Relaxed structures: Au3Sb2

Films of Au3Sb2 with (010) faces were cut to different thicknesses. Each has the bulk's composition, and bare surfaces. The in-plane lattice was held at the bulk's, and all atoms relaxed.

Au3Sb2 (Pbam), relaxed in r2SCAN:
{"group": "Pbam", "cell": {"a": 6.995, "b": 8.488, "c": 4.208}, "sites": [["Au", "2b", 0, 0, 0.5], ["Au", "4g", 0.0721, 0.8028, 0], ["Sb", "4h", 0.1453, 0.6202, 0.5]]}

Au3Sb2 (Pbam), relaxed in PBEsol:
{"group": "Pbam", "cell": {"a": 6.871, "b": 8.4, "c": 4.212}, "sites": [["Au", "2a", 0, 0, 0], ["Au", "4h", 0.0663, 0.8051, 0.5], ["Sb", "4g", 0.1434, 0.6245, 0]]}

The (010) surface of Au3Sb2 (Pbam), 4.2 Å film, relaxed in r2SCAN:
5
Lattice="6.9972 -0.0003 0 -0.0002 4.2085 0 0 0 16.2751" pbc="T T F"
Sb 4.132 0 6.861
Au 5.548 2.104 7.422
Au 0 0 8.138
Au 1.449 2.104 8.853
Sb 2.865 0 9.415

The (010) surface of Au3Sb2 (Pbam), 4.2 Å film, relaxed in PBEsol:
5
Lattice="6.8709 -0.0024 0 -0.0015 4.2121 0 0 0 16.2751" pbc="T T F"
Sb 4.06 4.209 6.863
Au 5.466 2.103 7.463
Au 0 0 8.138
Au 1.404 2.106 8.812
Sb 2.81 0.001 9.412

The (010) surface of Au3Sb2 (Pbam), 8.4 Å film, relaxed in r2SCAN:
10
Lattice="6.9972 -0.0003 0 -0.0002 4.2085 0 0 0 20.4742" pbc="T T F"
Sb 4.604 0 6.551
Au 5.917 2.104 7.428
Au 0.383 0 8.285
Sb 2.955 0 8.888
Au 0.135 2.104 10.078
Au 3.633 2.104 10.396
Sb 6.454 0 11.586
Au 3.882 0 12.189
Au 2.419 2.104 13.046
Sb 1.105 0 13.923

The (010) surface of Au3Sb2 (Pbam), 8.4 Å film, relaxed in PBEsol:
10
Lattice="6.8709 -0.0024 0 -0.0015 4.2121 0 0 0 20.4742" pbc="T T F"
Sb 4.598 4.209 6.623
Au 5.618 2.104 7.806
Au 0.27 0.001 8.461
Sb 2.865 -0.001 8.89
Au 0.387 2.106 10.243
Au 3.823 2.105 10.231
Sb 6.3 -0.002 11.584
Au 3.706 -0.001 12.014
Au 2.183 2.105 12.668
Sb 1.162 4.211 13.851

The (010) surface of Au3Sb2 (Pbam), 12.6 Å film, relaxed in r2SCAN:
15
Lattice="6.9972 -0.0003 0 -0.0002 4.2085 0 0 0 24.6732" pbc="T T F"
Sb 4.035 0 6.634
Au 5.409 2.104 7.334
Au 6.922 0 8.126
Sb 2.44 0 9.017
Au 6.751 2.104 9.918
Au 2.914 2.104 10.636
Sb 5.987 0 11.351
Au 3.499 0 12.337
Sb 1.01 0 13.322
Au 4.083 2.104 14.038
Au 0.246 2.104 14.756
Sb 4.557 0 15.656
Au 0.075 0 16.548
Au 1.588 2.104 17.34
Sb 2.962 0 18.039

The (010) surface of Au3Sb2 (Pbam), 12.6 Å film, relaxed in PBEsol:
15
Lattice="6.8709 -0.0024 0 -0.0015 4.2121 0 0 0 24.6732" pbc="T T F"
Sb 3.652 4.21 6.726
Au 4.924 2.104 7.58
Au 6.461 -0.001 8.179
Sb 2.131 4.211 9.151
Au 6.774 2.105 9.905
Au 2.775 2.105 10.721
Sb 5.89 -0.001 11.308
Au 3.435 -0.001 12.337
Sb 0.98 4.211 13.366
Au 4.094 2.105 13.952
Au 0.095 2.105 14.768
Sb 4.738 -0.001 15.522
Au 0.408 4.211 16.494
Au 1.946 2.106 17.093
Sb 3.218 0 17.947

The (010) surface of Au3Sb2 (Pbam), 16.8 Å film, relaxed in r2SCAN:
20
Lattice="6.9972 -0.0003 0 -0.0002 4.2085 0 0 0 28.8723" pbc="T T F"
Sb 4.321 0 6.6
Au 5.676 2.104 7.319
Au 0.16 0 8.136
Sb 2.685 0 8.96
Au 6.996 2.104 9.939
Au 3.147 2.104 10.562
Sb 6.241 0 11.375
Au 3.71 0 12.253
Sb 1.273 0 13.385
Au 4.276 2.104 13.932
Au 0.777 2.104 14.94
Sb 4.772 0 15.487
Au 0.212 0 16.619
Sb 2.743 0 17.497
Au 6.646 2.104 18.31
Au 3.497 2.104 18.933
Sb 6.184 0 19.912
Au 3.658 0 20.736
Au 2.177 2.104 21.553
Sb 0.822 0 22.272

The (010) surface of Au3Sb2 (Pbam), 16.8 Å film, relaxed in PBEsol:
20
Lattice="6.8709 -0.0024 0 -0.0015 4.2121 0 0 0 28.8723" pbc="T T F"
Sb 4.118 4.209 6.71
Au 5.387 2.104 7.539
Au 6.869 -0.001 8.232
Sb 2.534 4.21 9.094
Au 0.195 2.107 9.974
Au 3.107 2.104 10.656
Sb 6.238 -0.002 11.385
Au 3.734 -0.002 12.259
Sb 1.34 0 13.452
Au 4.261 2.105 13.897
Au 0.826 2.106 14.976
Sb 4.776 -0.001 15.42
Au 0.299 0 16.614
Sb 2.803 0 17.488
Au 6.542 2.103 18.216
Au 3.63 2.106 18.898
Sb 5.97 4.209 19.778
Au 3.433 0 20.64
Au 1.951 2.105 21.333
Sb 0.683 4.211 22.162
